Relaxed structures: GaAl6P5As2

One point defect at a time was put into GaAl6P5As2: Al vacancy (site 3 of 6); As-on-P antisite (site 1 of 5). The perfect cell has 42 atoms. Its lattice was held, and the atoms relaxed.

GaAl6P5As2 (R3m), relaxed in PBE:
{"group": "R3m", "cell": {"a": 3.939, "c": 67.534}, "sites": [["Al", "3a", 0, 0, 0.0016], ["Al", "3a", 0, 0, 0.142], ["Al", "3a", 0, 0, 0.2853], ["Al", "3a", 0, 0, 0.4286], ["Al", "3a", 0, 0, 0.7151], ["Al", "3a", 0, 0, 0.8555], ["As", "3a", 0, 0, 0.5351], ["As", "3a", 0, 0, 0.965], ["Ga", "3a", 0, 0, 0.5718], ["P", "3a", 0, 0, 0.1067], ["P", "3a", 0, 0, 0.2501], ["P", "3a", 0, 0, 0.3932], ["P", "3a", 0, 0, 0.6797], ["P", "3a", 0, 0, 0.8202]]}

A neutral Al vacancy (site 3 of 6) in GaAl6P5As2 (R3m), 42-atom cell, spin-polarized, relaxed in PBE:
41
Lattice="-5.9086 3.4114 0 5.9086 3.4114 0 -1.9695 -1.1371 -22.5112" pbc="T T T"
As -3.939 2.277 -20.166
As -0.001 2.273 -20.166
As -1.967 5.685 -20.166
Al 0 0 -19.278
Al -1.969 3.411 -19.278
Al 1.97 3.412 -19.283
P 0 0 -16.893
P -1.97 3.411 -16.893
P 1.969 3.411 -16.896
Ga -1.97 1.137 -16.105
Ga 1.97 1.138 -16.106
Ga 0 4.548 -16.106
As -1.969 1.137 -13.624
As 1.97 1.138 -13.627
As 0 4.548 -13.627
Al -3.94 2.275 -12.725
Al 0.002 2.275 -12.725
Al -1.969 5.684 -12.725
P -3.938 2.274 -10.347
P -0.001 2.274 -10.347
P 3.94 2.275 -10.347
Al -0.007 0.004 -9.542
Al -1.969 3.403 -9.542
Al 1.977 3.416 -9.543
P -5.889 3.399 -7.18
P -1.97 3.434 -7.18
P 1.945 3.397 -7.181
Al -3.94 4.547 -6.414
Al -0.002 4.549 -6.414
P -1.97 1.137 -4.068
P 1.97 1.137 -4.034
P 0 4.548 -4.034
Al -3.927 2.268 -3.316
Al -0.012 2.267 -3.316
Al 3.939 2.288 -3.316
P -3.934 2.271 -0.904
P -0.005 2.271 -0.904
P 3.939 2.28 -0.904
Al 0 0 -0.143
Al -1.969 3.412 -0.143
Al 1.969 3.411 -0.143

A neutral As-on-P antisite (site 1 of 5) in GaAl6P5As2 (R3m), 42-atom cell, relaxed in PBE:
42
Lattice="-5.9086 3.4114 0 5.9086 3.4114 0 -1.9695 -1.1371 -22.5112" pbc="T T T"
As -3.939 2.268 -20.126
As -0.006 2.278 -20.126
As 3.945 2.278 -20.126
Al 0.002 0.001 -19.251
Al -1.972 3.413 -19.251
Al 1.97 3.409 -19.251
P 0.002 0.001 -16.874
P -1.972 3.413 -16.874
P 1.97 3.408 -16.874
Ga -1.97 1.137 -16.1
Ga 1.969 1.137 -16.093
Ga 0 4.548 -16.1
As -1.97 1.138 -13.625
As 1.969 1.137 -13.62
As 0 4.548 -13.625
Al -3.939 2.273 -12.752
Al -0.001 2.275 -12.752
Al 3.94 2.275 -12.754
P -3.939 2.274 -10.369
P 0 2.274 -10.369
P 3.939 2.274 -10.372
Al -0.001 0 -9.601
Al -1.97 3.413 -9.601
Al 1.971 3.411 -9.601
P -0.004 -0.002 -7.218
P -1.97 3.415 -7.218
P 1.973 3.409 -7.218
Al -1.97 1.143 -6.449
Al 1.964 1.134 -6.448
Al 0.005 4.545 -6.449
P -1.969 1.146 -4.066
P 1.962 1.133 -4.066
P 0.008 4.544 -4.066
Al -3.939 2.274 -3.279
Al 0 2.274 -3.279
Al 3.939 2.274 -3.333
P -3.939 2.274 -0.887
P 0 2.274 -0.887
As 3.939 2.274 -0.879
Al 0.05 0.029 -0.084
Al -1.97 3.354 -0.084
Al 1.919 3.44 -0.084
